Co3Pt2Al3 (P-4m2)

Co3Pt2Al3 was built from Co3Pt2Cu3 (P-4m2; itself made from PtNi3 by substitution) by replacing Cu by Al.

PBEsol: plane-wave DFT (VASP), gave the structure
MACE-MPA-0: machine-learned potential, relaxed for itself
r2SCAN: meta-GGA DFT (VASP), at the PBEsol geometry

Computing times, on virtual CPUs of a shared server
Method | k-points | One run
PBEsol (VASP) | 11×11×5 | 1.8 min on 4 CPUs
r2SCAN (VASP) | 11×11×5 | 7.4 min on 6 CPUs
MACE-MPA-0 | n/a | under 1 s on 1 CPU
One run is the wall time to compute the 8-atom cell from scratch, at fixed geometry with those k-points, plus any analysis of its bands, orbitals and charges, which differs between methods.

The density of states is a broadened average over interpolated bands, and can be 20% or more from the value at the Fermi level itself. Bulk Co3Pt2Al3 was computed with parallel spins. At its relaxed geometry under PBEsol, the lower of two antiparallel starts ends within 15 meV per magnetic atom, so the true order is left open.

{"space_group": "P-4m2 (No. 115)", "abc_angstrom": [3.647, 3.647, 7.598], "angles": [90, 90, 90], "sites": [["Co", "2g", 0.5, 0, 0.2386], ["Co", "1b", 0.5, 0.5, 0], ["Al", "2g", 0, 0.5, 0.236], ["Al", "1c", 0.5, 0.5, 0.5], ["Pt", "1a", 0, 0, 0], ["Pt", "1d", 0, 0, 0.5]]}

Property | PBEsol | MACE-MPA-0 | r2SCAN
Formation energy (eV/atom) | −0.502 | −0.515 | n/a
Spin moment per atom (μB) | 0.32 | n/a | 0.53
Volume per atom (Å³) | 12.63 | 13.08 | n/a
Bulk modulus (GPa) | n/a | 184 | n/a
Density of states at E_F (states/eV per atom) | 0.92 | n/a | 0.39

It has no band gap in PBEsol, and the states at the Fermi level are mainly Co d.

At 0 K, MACE-MPA-0 finds no imaginary vibration in a supercell of 32 atoms.